Relaxed structures from a DFT study of ZnO (P63mc) with La on 6.25% of the Zn sites (2.6×10²¹ cm⁻³); periodic array of neutral dopants, at the undoped r2SCAN lattice

They can include metastable forms, forms that only their symmetry keeps from distorting, and reference structures, such as a clean host or a free molecule. Many lattices were held, and may come from another functional.

A doped cell (LaZn15O16), relaxed in r2SCAN on the undoped crystal's lattice:
{"group": "P3m1", "cell": {"a": 6.471, "c": 10.423}, "sites": [["La", "1c", "2/3", "1/3", 0.0044], ["O", "1b", "1/3", "2/3", 0.4321], ["O", "1b", "1/3", "2/3", 0.9422], ["O", "1c", "2/3", "1/3", 0.2227], ["O", "1c", "2/3", "1/3", 0.6961], ["O", "3d", 0.1647, 0.3293, 0.1874], ["O", "3d", 0.1705, 0.341, 0.6863], ["O", "3d", 0.3, 0.15, 0.925], ["O", "3d", 0.3314, 0.1657, 0.4485], ["Zn", "1b", "1/3", "2/3", 0.2442], ["Zn", "1b", "1/3", "2/3", 0.7519], ["Zn", "1c", "2/3", "1/3", 0.5021], ["Zn", "3d", 0.1657, 0.3313, 0.9989], ["Zn", "3d", 0.1706, 0.3412, 0.4987], ["Zn", "3d", 0.3216, 0.1608, 0.2624], ["Zn", "3d", 0.3245, 0.1623, 0.7354]]}
